Crystal record: Ni8In2Se (P4/mmm)

This crystal was modelled from Pd8In2Se (P4/mmm) by replacing Pd by Ni.

How was it computed?
Quantum ESPRESSO relaxed the cell in LDA, with GBRV 1.5 ultrasoft LDA pseudopotentials, cutoffs of 50 Ry for the orbitals and 400 Ry for the density, and Gaussian smearing of 0.1 eV. A copy was also relaxed with the machine-learned potential PET-OMat-S.

Computing times, on virtual CPUs of a shared server
Method | k-points | One run
LDA (Quantum ESPRESSO) | 8×8×3 | 1.9 min on 8 CPUs
r2SCAN (VASP) | 8×8×3 | not given
PET-OMat-S | n/a | under 1 s on 1 CPU
One run is the wall time to compute the 11-atom cell from scratch, at fixed geometry with those k-points, plus any analysis of its bands, orbitals and charges, which differs between methods.

The density of states is a broadened average over interpolated bands, and can be 20% or more from the value at the Fermi level itself. The properties listed below are for a state with no moment on Ni.

Where are the atoms?
data_Ni8In2Se
_symmetry_space_group_name_H-M 'P4/mmm'
_symmetry_Int_Tables_number 123
_cell_length_a 3.659
_cell_length_b 3.659
_cell_length_c 10.03
_cell_angle_alpha 90
_cell_angle_beta 90
_cell_angle_gamma 90
loop_
_atom_site_label
_atom_site_fract_x
_atom_site_fract_y
_atom_site_fract_z
Se1 0 0 0.5
Ni1 0 0.5 0
Ni2 0 0.5 0.3614
Ni3 0 0 0.1774
In1 0.5 0.5 0.1798

What does the calculation predict?
Property | LDA | PET-OMat-S
Formation energy (eV/atom) | −0.125 | −0.072
Volume per atom (Å³) | 12.21 | 13.17
Bulk modulus (GPa) | n/a | 148
Density of states within 0.4 eV of E_F (states/eV per atom) | 0.65 | n/a

It has no band gap in LDA, and the states at the Fermi level are mainly Ni d. Local-orbital PBE in the program SIESTA disagrees on the density of states within 0.4 eV of E_F, giving 0.83 states/eV per atom.

What is known of its stability?
At 0 K, PET-OMat-S finds no imaginary vibration in a supercell of 44 atoms.